Computed properties of Ga3AlNSb2As (Pm)

Ga3AlNSb2As was built from Ga3AlNAs3 (Pm; itself made from GaAs by substitution) by replacing 66.7% of the As by Sb in an ordered pattern.

r2SCAN: meta-GGA DFT, gave the structure
PBEsol: plane-wave DFT, relaxed for itself
PET-MAD-S 1.6: machine-learned potential, relaxed for itself
HISS: hybrid DFT, relaxed for itself

Computing times, on virtual CPUs of a shared AMD EPYC server
Method | k-points | One run
r2SCAN | 6×10×6 | 2.7 min on 1 CPU
PBEsol | 6×10×6 | 2.1 min on 1 CPU
r2SCAN+D4 | 6×10×6 | 1.8 min on 1 CPU
HSE06 | 6×10×6 | 83 s on 8 CPUs
HISS | 6×10×6 | 92 s on 8 CPUs
PET-MAD-S 1.6 | n/a | under 1 s on 1 CPU
One run is the wall time to compute the 8-atom cell from scratch, at fixed geometry with those k-points, plus any analysis of its bands, orbitals and charges, which differs between methods.

HISS tends to make a metal's bands too wide and its moments too large, so a GGA is often nearer to measurement. HISS is a doubly range-separated hybrid on PBE, with exact exchange only at middle range. The density of states is a broadened average over interpolated bands, and can be 20% or more from the value at the Fermi level itself.

Monoclinic, Pm (No. 6), with a = 6.467 Å, b = 3.900 Å, c = 6.904 Å, β = 90.7°
N 1a (0.618, 0, 0.337)
Al 1b (0.543, 1/2, 0.235)
Ga 1a (0.926, 0, 0.341), 1b (0.028, 1/2, 0.819), 1a (0.507, 0, 0.608)
Sb 1b (0.126, 1/2, 0.182), 1b (0.627, 1/2, 0.838)
As 1a (0.129, 0, 0.640)

Formation energy (eV/atom): r2SCAN gives −0.209, PBEsol gives −0.133, PET-MAD-S 1.6 gives −0.208
Volume per atom (Å³): r2SCAN gives 21.76, PBEsol gives 21.53, PET-MAD-S 1.6 gives 21.78, HISS gives 21.38
Bulk modulus (GPa): PET-MAD-S 1.6 gives 69
Density of states within 0.4 eV of E_F (states/eV per atom): r2SCAN gives 0.10, PBEsol gives 0.15, HISS gives 0.04

It has no band gap in r2SCAN. It has none in HSE06 or HISS either.

At 0 K, r2SCAN finds no imaginary vibration at the zone centre. Its r2SCAN energy of mixing from Ga3AlNAs3 and Ga3AlNSb3 in the Pm structure is −5 meV/atom.